Relaxed structures: ScIn2GaN4

Biaxial strain was applied to ScIn2GaN4 in the (001) plane. Positive strain is tensile. Indices refer to the conventional cell of the ordered crystal (Cm). The atoms and the rest of the lattice relaxed, so that the only stress is the imposed one.

ScIn2GaN4 (Cm), relaxed in PBEsol (VASP):
{"group": "Cm", "cell": {"a": 12.522, "b": 3.428, "c": 5.939, "beta": 117.86}, "sites": [["Ga", "2a", 0.0006, 0, 0.3349], ["In", "2a", 0.0014, 0.5, 0.8321], ["In", "2a", 0.245, 0.5, 0.413], ["N", "2a", 0.1783, 0, 0.5234], ["N", "2a", 0.1946, 0.5, 0.0185], ["N", "2a", 0.4402, 0.5, 0.5865], ["N", "2a", 0.4461, 0, 0.1305], ["Sc", "2a", 0.2537, 0, 0.921]]}

ScIn2GaN4 (Cm), relaxed in LDA (CP2K):
{"group": "Cm", "cell": {"a": 12.459, "b": 3.406, "c": 5.897, "beta": 117.76}, "sites": [["Ga", "2a", 0.0002, 0, 0.3341], ["In", "2a", 0.0019, 0.5, 0.8329], ["In", "2a", 0.2455, 0.5, 0.414], ["N", "2a", 0.1779, 0, 0.5236], ["N", "2a", 0.195, 0.5, 0.0182], ["N", "2a", 0.4402, 0.5, 0.5869], ["N", "2a", 0.4453, 0, 0.1296], ["Sc", "2a", 0.2538, 0, 0.9207]]}

ScIn2GaN4 (Cm), -0.5% biaxial strain in the (001) plane, relaxed in PBEsol (VASP):
{"group": "Cm", "cell": {"a": 12.459, "b": 3.411, "c": 5.953, "beta": 117.59}, "sites": [["Ga", "2a", 0.4994, 0.5, 0.665], ["In", "2a", 0.2551, 0, 0.588], ["In", "2a", 0.4987, 0, 0.1679], ["N", "2a", 0.0538, 0.5, 0.8694], ["N", "2a", 0.0598, 0, 0.4136], ["N", "2a", 0.3053, 0, 0.9805], ["N", "2a", 0.3217, 0.5, 0.4757], ["Sc", "2a", 0.2462, 0.5, 0.0799]]}

ScIn2GaN4 (Cm), -0.5% biaxial strain in the (001) plane, relaxed in LDA (CP2K):
{"group": "Cm", "cell": {"a": 12.397, "b": 3.389, "c": 5.911, "beta": 117.48}, "sites": [["Ga", "2a", 0.0002, 0, 0.3342], ["In", "2a", 0.0018, 0.5, 0.8328], ["In", "2a", 0.2454, 0.5, 0.413], ["N", "2a", 0.1779, 0, 0.5245], ["N", "2a", 0.1951, 0.5, 0.0192], ["N", "2a", 0.4402, 0.5, 0.5867], ["N", "2a", 0.4454, 0, 0.1298], ["Sc", "2a", 0.2539, 0, 0.9198]]}

ScIn2GaN4 (Cm), -1% biaxial strain in the (001) plane, relaxed in PBEsol (VASP):
{"group": "Cm", "cell": {"a": 12.397, "b": 3.394, "c": 5.967, "beta": 117.32}, "sites": [["Ga", "2a", 0.4994, 0.5, 0.6649], ["In", "2a", 0.2553, 0, 0.589], ["In", "2a", 0.4988, 0, 0.168], ["N", "2a", 0.0537, 0.5, 0.8692], ["N", "2a", 0.0598, 0, 0.4138], ["N", "2a", 0.3052, 0, 0.9795], ["N", "2a", 0.3217, 0.5, 0.4747], ["Sc", "2a", 0.2462, 0.5, 0.0808]]}

ScIn2GaN4 (Cm), -1% biaxial strain in the (001) plane, relaxed in LDA (CP2K):
{"group": "Cm", "cell": {"a": 12.334, "b": 3.372, "c": 5.925, "beta": 117.2}, "sites": [["Ga", "2a", 0.4997, 0.5, 0.6657], ["In", "2a", 0.2547, 0, 0.5881], ["In", "2a", 0.4984, 0, 0.1673], ["N", "2a", 0.0545, 0.5, 0.87], ["N", "2a", 0.0598, 0, 0.4134], ["N", "2a", 0.3048, 0, 0.9799], ["N", "2a", 0.3221, 0.5, 0.4745], ["Sc", "2a", 0.246, 0.5, 0.0811]]}

ScIn2GaN4 (Cm), -1.5% biaxial strain in the (001) plane, relaxed in PBEsol (VASP):
{"group": "Cm", "cell": {"a": 12.334, "b": 3.377, "c": 5.981, "beta": 117.05}, "sites": [["Ga", "2a", 0.0006, 0, 0.3352], ["In", "2a", 0.001, 0.5, 0.8319], ["In", "2a", 0.2446, 0.5, 0.4099], ["N", "2a", 0.1784, 0, 0.5262], ["N", "2a", 0.1948, 0.5, 0.0214], ["N", "2a", 0.4402, 0.5, 0.5862], ["N", "2a", 0.4464, 0, 0.131], ["Sc", "2a", 0.2539, 0, 0.9183]]}

ScIn2GaN4 (Cm), -1.5% biaxial strain in the (001) plane, relaxed in LDA (CP2K):
{"group": "Cm", "cell": {"a": 12.272, "b": 3.355, "c": 5.939, "beta": 116.91}, "sites": [["Ga", "2a", 0.4997, 0.5, 0.6656], ["In", "2a", 0.2548, 0, 0.5892], ["In", "2a", 0.4985, 0, 0.1673], ["N", "2a", 0.0544, 0.5, 0.8699], ["N", "2a", 0.0598, 0, 0.4135], ["N", "2a", 0.3048, 0, 0.979], ["N", "2a", 0.3221, 0.5, 0.4736], ["Sc", "2a", 0.246, 0.5, 0.082]]}

ScIn2GaN4 (Cm), -1.5% biaxial strain in the (001) plane, other dimensions held, relaxed in PBEsol (VASP):
{"group": "Cm", "cell": {"a": 12.334, "b": 3.377, "c": 5.92, "beta": 117.51}, "sites": [["Ga", "2a", 0.0003, 0, 0.3344], ["In", "2a", 0.0011, 0.5, 0.8319], ["In", "2a", 0.2447, 0.5, 0.4117], ["N", "2a", 0.1781, 0, 0.525], ["N", "2a", 0.1949, 0.5, 0.0204], ["N", "2a", 0.4402, 0.5, 0.5859], ["N", "2a", 0.4467, 0, 0.131], ["Sc", "2a", 0.2541, 0, 0.9197]]}

ScIn2GaN4 (Cm), -1.5% biaxial strain in the (001) plane, other dimensions held, relaxed in LDA (CP2K):
{"group": "Cm", "cell": {"a": 12.272, "b": 3.355, "c": 5.878, "beta": 117.4}, "sites": [["Ga", "2a", 0.0001, 0, 0.6665], ["In", "2a", 0.2548, 0, 0.5872], ["In", "2a", 0.4983, 0, 0.1673], ["N", "2a", 0.0541, 0.5, 0.87], ["N", "2a", 0.0598, 0, 0.4137], ["N", "2a", 0.3047, 0, 0.9798], ["N", "2a", 0.3223, 0.5, 0.4749], ["Sc", "2a", 0.2458, 0.5, 0.0806]]}
